Relaxed structures: NaNbS2

Films of NaNbS2 with (10-10) faces were cut to different thicknesses. Each has the bulk's composition, and bare surfaces. The in-plane lattice was held at the bulk's, and all atoms relaxed.

The (10-10) surface of NaNbS2 (P63/mmc), 5.9 Å film, relaxed in PBE (GPAW):
16
Lattice="3.4177 0 0 0 14.259 0 0 0 17.9369" pbc="T T F"
S 0 2.083 6.579
S 0 5.046 6.579
Na 1.709 0.129 7.304
Na 1.709 7 7.304
Nb 1.709 3.565 7.645
Nb 1.709 10.694 7.731
S 0 9.021 8.314
S 0 12.367 8.314
S 1.709 1.892 9.623
S 1.709 5.238 9.623
Nb 0 3.565 10.206
Nb 0 10.694 10.292
Na 0 7.258 10.633
Na 0 14.13 10.633
S 1.709 9.213 11.357
S 1.709 12.176 11.357

The (10-10) surface of NaNbS2 (P63/mmc), 8.9 Å film, relaxed in PBE (GPAW):
24
Lattice="3.4177 0 0 0 14.259 0 0 0 20.899" pbc="T T F"
S 0 2.042 6.509
S 0 5.087 6.509
Na 1.709 0.088 7.18
Na 1.709 7.042 7.18
Nb 1.709 3.565 7.496
Nb 1.709 10.694 7.872
S 0 9.003 8.366
S 0 12.386 8.366
S 1.709 2.033 9.483
S 1.709 5.096 9.483
Na 0 0 10.45
Na 0 7.129 10.45
Nb 0 10.694 10.357
Nb 0 3.565 10.542
S 1.709 9.163 11.416
S 1.709 12.226 11.416
S 0 1.873 12.533
S 0 5.256 12.533
Nb 1.709 3.565 13.027
Nb 1.709 10.694 13.403
Na 1.709 7.217 13.719
Na 1.709 14.171 13.719
S 0 9.172 14.39
S 0 12.217 14.39

The (10-10) surface of NaNbS2 (P63/mmc), 11.8 Å film, relaxed in PBE (GPAW):
32
Lattice="3.4177 0 0 0 14.259 0 0 0 23.8611" pbc="T T F"
S 0 2.044 6.506
S 0 5.086 6.506
Na 1.709 0.093 7.136
Na 1.709 7.036 7.136
Nb 1.709 3.565 7.504
Nb 1.709 10.694 7.878
S 0 9.007 8.359
S 0 12.382 8.359
S 1.709 2.028 9.477
S 1.709 5.102 9.477
Na 0 0.035 10.389
Na 0 7.095 10.389
Nb 0 10.694 10.358
Nb 0 3.565 10.473
S 1.709 9.147 11.41
S 1.709 12.241 11.41
S 0 2.018 12.452
S 0 5.112 12.452
Nb 1.709 10.694 13.388
Nb 1.709 3.565 13.503
Na 1.709 7.164 13.472
Na 1.709 14.224 13.472
S 0 9.157 14.384
S 0 12.231 14.384
S 1.709 1.877 15.503
S 1.709 5.252 15.503
Nb 0 3.565 15.983
Nb 0 10.694 16.358
Na 0 7.223 16.725
Na 0 14.166 16.725
S 1.709 9.173 17.355
S 1.709 12.215 17.355

The (10-10) surface of NaNbS2 (P63/mmc), 14.8 Å film, relaxed in PBE (GPAW):
40
Lattice="3.4177 0 0 0 14.259 0 0 0 26.8233" pbc="T T F"
S 0 2.046 6.499
S 0 5.084 6.499
Na 1.709 0.101 7.13
Na 1.709 7.029 7.13
Nb 1.709 3.565 7.501
Nb 1.709 10.694 7.875
S 0 9.011 8.365
S 0 12.378 8.365
S 1.709 2.026 9.474
S 1.709 5.104 9.474
Na 0 0.046 10.369
Na 0 7.084 10.369
Nb 0 10.694 10.367
Nb 0 3.565 10.474
S 1.709 9.147 11.412
S 1.709 12.241 11.412
S 0 2.014 12.443
S 0 5.116 12.443
Na 1.709 0 13.412
Nb 1.709 3.565 13.428
Na 1.709 7.129 13.412
Nb 1.709 10.694 13.396
S 0 9.143 14.381
S 0 12.245 14.381
S 1.709 2.018 15.412
S 1.709 5.112 15.412
Nb 0 10.694 16.35
Nb 0 3.565 16.456
Na 0 7.175 16.455
Na 0 14.213 16.455
S 1.709 9.155 17.349
S 1.709 12.233 17.349
S 0 1.881 18.459
S 0 5.248 18.459
Nb 1.709 3.565 18.948
Nb 1.709 10.694 19.323
Na 1.709 7.23 19.694
Na 1.709 14.158 19.694
S 0 9.175 20.324
S 0 12.213 20.324
